Relaxed structures: GaAl2As3

Films of GaAl2As3 with (100) faces were cut to different thicknesses. Each has the bulk's composition, and bare surfaces. Indices refer to the conventional cell of the ordered crystal (Imm2). On the cubic axes of the simpler crystal in which Al and Ga aren't told apart, (100) is of the type {110}. The in-plane lattice was held at the bulk's, and all atoms relaxed.

GaAl2As3 (Imm2), relaxed in PBE (GPAW):
{"group": "Imm2", "cell": {"a": 4.068, "b": 12.191, "c": 5.74}, "sites": [["Al", "4d", 0, 0.1669, 0.0002], ["As", "2a", 0, 0, 0.7524], ["As", "4d", 0, 0.3326, 0.7486], ["Ga", "2b", 0, 0.5, 0.9999]]}

The (100) surface of GaAl2As3 (Imm2), 4.1 Å film, relaxed in PBE (GPAW):
12
Lattice="12.1909 0 0 0 5.7399 0 0 0 15.0339" pbc="T T F"
As 2.044 4.083 6.256
As 6.095 4.066 6.27
As 10.147 4.083 6.256
Ga 0 3.094 7.244
Al 4.061 3.099 7.263
Al 8.13 3.099 7.263
Al 2.034 0.229 7.77
Ga 6.095 0.224 7.789
Al 10.157 0.229 7.77
As 0 1.196 8.764
As 4.052 1.213 8.778
As 8.139 1.213 8.778

The (100) surface of GaAl2As3 (Imm2), 6.1 Å film, relaxed in PBE (GPAW):
18
Lattice="12.1909 0 0 0 5.7399 0 0 0 17.0678" pbc="T T F"
As 2.043 4.331 6.276
As 6.095 4.322 6.257
As 10.148 4.331 6.276
Ga 0 3.086 6.895
Al 4.07 3.096 6.904
Al 8.121 3.096 6.904
As 0 1.196 8.534
As 4.059 1.229 8.534
As 8.132 1.229 8.534
Al 2.04 5.466 8.534
Ga 6.095 5.463 8.534
Al 10.151 5.466 8.534
Ga 0 3.086 10.173
Al 4.07 3.096 10.163
Al 8.121 3.096 10.163
As 2.043 4.331 10.791
As 6.095 4.322 10.81
As 10.148 4.331 10.791

The (100) surface of GaAl2As3 (Imm2), 8.1 Å film, relaxed in PBE (GPAW):
24
Lattice="12.1909 0 0 0 5.7399 0 0 0 19.1017" pbc="T T F"
As 6.095 4.329 6.249
As 2.044 4.328 6.251
As 10.147 4.328 6.251
Ga 0 3.148 6.994
Al 4.071 3.166 7.016
Al 8.12 3.166 7.016
Al 2.037 5.572 8.402
Ga 6.095 5.582 8.42
Al 10.154 5.572 8.402
As 0 1.265 8.584
As 4.052 1.297 8.598
As 8.139 1.297 8.598
As 6.095 4.135 10.517
As 2.044 4.167 10.504
As 10.147 4.167 10.504
Ga 0 2.712 10.682
Al 4.058 2.702 10.7
Al 8.133 2.702 10.7
Al 2.024 0.296 12.086
Ga 6.095 0.278 12.107
Al 10.167 0.296 12.086
As 0 1.459 12.853
As 4.052 1.458 12.851
As 8.139 1.458 12.851

The (100) surface of GaAl2As3 (Imm2), 10.2 Å film, relaxed in PBE (GPAW):
30
Lattice="12.1909 0 0 0 5.7399 0 0 0 21.1356" pbc="T T F"
As 2.041 4.374 6.28
As 6.095 4.371 6.262
As 10.149 4.374 6.28
Ga 0 3.18 6.979
Al 4.072 3.195 6.988
Al 8.119 3.195 6.988
As 0 1.278 8.543
As 4.055 1.306 8.54
As 8.136 1.306 8.54
Al 2.036 5.589 8.456
Ga 6.095 5.593 8.459
Al 10.155 5.589 8.456
Ga 0 2.762 10.568
Al 4.059 2.753 10.568
Al 8.132 2.753 10.568
As 2.044 4.229 10.568
As 6.095 4.201 10.568
As 10.147 4.229 10.568
As 0 1.278 12.592
As 4.055 1.306 12.596
As 8.136 1.306 12.596
Al 2.036 5.589 12.68
Ga 6.095 5.593 12.676
Al 10.155 5.589 12.68
Al 4.072 3.195 14.147
Al 8.119 3.195 14.147
Ga 0 3.18 14.156
As 2.041 4.374 14.855
As 6.095 4.371 14.874
As 10.149 4.374 14.855
